Relaxed structures: HfZrSe6

Sheets with different numbers of (001) layers were taken from layered HfZrSe6, stacked as in the bulk. Indices refer to the conventional cell of the ordered crystal (Pm). Each sheet stands free in vacuum, and its atoms and in-plane lattice relaxed.

A sheet of HfZrSe6 (Pm), 1 layer, relaxed in PBE+D3(BJ) (GPAW):
8
Lattice="5.3668 0 0 0 3.7145 0 0 0 19.2648" pbc="T T F"
Se 2.219 0 6.533
Se 4.618 0 6.533
Hf 3.419 1.857 8.141
Se 0.735 1.857 9.099
Se 3.419 0 10.124
Zr 0.735 0 11.1
Se 1.929 1.857 12.721
Se 4.909 1.857 12.722

A sheet of HfZrSe6 (Pm), 2 layers, relaxed in PBE+D3(BJ) (GPAW):
16
Lattice="5.3317 0 0 0 3.6924 0 0 0 28.523" pbc="T T F"
Se 2.144 0 6.514
Se 4.544 0 6.539
Hf 3.335 1.846 8.138
Se 0.669 1.846 9.103
Se 3.336 0 10.136
Zr 0.669 0 11.134
Se 1.893 1.846 12.709
Se 4.813 1.846 12.76
Se 1.003 0 15.801
Se 3.489 0 15.77
Hf 2.255 1.846 17.348
Se 4.921 1.846 18.347
Se 2.254 0 19.373
Zr 4.92 0 20.364
Se 0.758 1.846 22.02
Se 3.701 1.846 21.956
